Relaxed structures: Cs2LiInCl4

In Cs2LiInCl4, one Cl atom in 16 (next to 1 Li) was replaced by S, Se or Te. All runs used one cell of 32 atoms, in which the atoms and the lattice relaxed.

S substituting for Cl (next to 1 Li) in Cs2LiInCl4 (P4mm), 1 in 16, spin-polarized, relaxed in PBEsol (GPAW):
{"group": "I4mm", "cell": {"a": 9.779, "c": 22.787}, "sites": [["Cl", "2a", 0, 0, 0.0876], ["Cl", "4b", 0, 0.5, 0.0891], ["Cl", "8c", 0.2492, 0.2492, 0.9472], ["Cl", "8d", 0, 0.2496, 0.2186], ["Cl", "8d", 0, 0.2506, 0.7225], ["Cs", "2a", 0, 0, 0.4388], ["Cs", "2a", 0, 0, 0.9411], ["Cs", "4b", 0, 0.5, 0.4427], ["Cs", "8c", 0.2499, 0.2499, 0.5995], ["In", "8c", 0.2477, 0.2477, 0.2899], ["Li", "2a", 0, 0, 0.1907], ["Li", "2a", 0, 0, 0.6942], ["Li", "4b", 0, 0.5, 0.1923], ["S", "2a", 0, 0, 0.5884]]}

Se substituting for Cl (next to 1 Li) in Cs2LiInCl4 (P4mm), 1 in 16, spin-polarized, relaxed in PBEsol (GPAW):
{"group": "I4mm", "cell": {"a": 9.797, "c": 22.83}, "sites": [["Cl", "2a", 0, 0, 0.0875], ["Cl", "4b", 0, 0.5, 0.0899], ["Cl", "8c", 0.249, 0.249, 0.9472], ["Cl", "8d", 0, 0.2493, 0.2184], ["Cl", "8d", 0, 0.2508, 0.7233], ["Cs", "2a", 0, 0, 0.4319], ["Cs", "2a", 0, 0, 0.9405], ["Cs", "4b", 0, 0.5, 0.4438], ["Cs", "8c", 0.2469, 0.2469, 0.0996], ["In", "8c", 0.2473, 0.2473, 0.2901], ["Li", "2a", 0, 0, 0.191], ["Li", "2a", 0, 0, 0.6967], ["Li", "4b", 0, 0.5, 0.1928], ["Se", "2a", 0, 0, 0.5849]]}

Te substituting for Cl (next to 1 Li) in Cs2LiInCl4 (P4mm), 1 in 16, spin-polarized, relaxed in PBEsol (GPAW):
{"group": "I4mm", "cell": {"a": 9.841, "c": 22.834}, "sites": [["Cl", "2a", 0, 0, 0.0866], ["Cl", "4b", 0, 0.5, 0.0911], ["Cl", "8c", 0.2483, 0.2483, 0.9462], ["Cl", "8d", 0, 0.2487, 0.2175], ["Cl", "8d", 0, 0.2512, 0.7265], ["Cs", "2a", 0, 0, 0.4204], ["Cs", "2a", 0, 0, 0.9385], ["Cs", "4b", 0, 0.5, 0.4452], ["Cs", "8c", 0.2415, 0.2415, 0.0996], ["In", "8c", 0.2454, 0.2454, 0.2908], ["Li", "2a", 0, 0, 0.1909], ["Li", "2a", 0, 0, 0.7013], ["Li", "4b", 0, 0.5, 0.194], ["Te", "2a", 0, 0, 0.5792]]}
